Relaxed structures: Na2CaP2O7

One point defect at a time was put into Na2CaP2O7: Na vacancy (6-fold site); Na vacancy (4-fold site); P vacancy (site 1 of 2). The perfect cell has 48 atoms. Its lattice was held, and the atoms relaxed.

Na2CaP2O7 (P-1), relaxed in PBEsol:
{"group": "P-1", "cell": {"a": 5.405, "b": 7.093, "c": 8.863, "alpha": 68.95, "beta": 89.31, "gamma": 89.14}, "sites": [["Ca", "2i", 0.2352, 0.7483, 0.2177], ["Na", "2i", 0.2378, 0.3654, 0.0536], ["Na", "2i", 0.2694, 0.2941, 0.4875], ["O", "2i", 0.0145, 0.4467, 0.2637], ["O", "2i", 0.1518, 0.1304, 0.7504], ["O", "2i", 0.1672, 0.7665, 0.9557], ["O", "2i", 0.2726, 0.8529, 0.6567], ["O", "2i", 0.2838, 0.6303, 0.4978], ["O", "2i", 0.4346, 0.05, 0.1643], ["O", "2i", 0.4531, 0.4992, 0.7852], ["P", "2i", 0.2465, 0.6174, 0.6725], ["P", "2i", 0.2894, 0.9283, 0.8114]]}

A neutral Na vacancy (4-fold site) in Na2CaP2O7 (P-1), 48-atom cell, spin-polarized, relaxed in PBEsol:
47
Lattice="-5.2763 7.109 0.0417 -5.5329 -7.0749 -0.0264 0.0008 -3.9507 8.253" pbc="T T T"
O -6.452 -5.299 0.333
O -6.293 1.801 0.36
Na -4.062 2.722 0.438
Na -4.212 -4.363 0.469
O -3.055 0.829 1.364
O -8.429 0.873 1.381
P -6.931 1.103 1.562
P -1.562 1.078 1.556
O -7.994 -2.891 1.791
O -2.491 -2.89 1.763
Ca -9.566 -1.07 1.827
Ca -4.126 -1.174 1.901
O -5.491 -3.055 2.021
O -6.203 -0.143 2.049
O -0.818 -0.153 2.054
O -5.268 3.988 2.112
P -6.826 -3.354 2.683
P -6.653 3.732 2.73
O -6.972 -4.969 2.813
O -6.789 2.117 2.852
Na -9.464 -3.445 4.052
O -6.988 -2.863 4.115
O -1.412 -2.871 4.121
O -9.295 -1.032 4.14
O -3.743 -0.909 4.108
Na -1.383 -0.452 4.235
Na -6.849 -0.4 4.245
O -4.016 -6.06 5.424
P -4.167 -7.679 5.55
O -3.877 1.109 5.476
P -4 -0.526 5.552
O -5.419 -0.818 6.043
O -5.568 -7.931 6.103
O -10.006 -3.715 6.261
O -4.556 -3.786 6.35
Ca -6.615 -2.818 6.408
Ca -1.325 -2.821 6.428
O -8.301 -1.057 6.488
O -2.907 -1.004 6.517
P -3.82 -5.063 6.696
P -9.28 -4.968 6.736
O -2.312 -4.863 6.845
O -7.78 -4.747 6.94
Na -6.731 -6.68 7.828
Na -6.584 0.364 7.843
O -4.418 -5.782 7.914
O -4.412 1.4 7.943
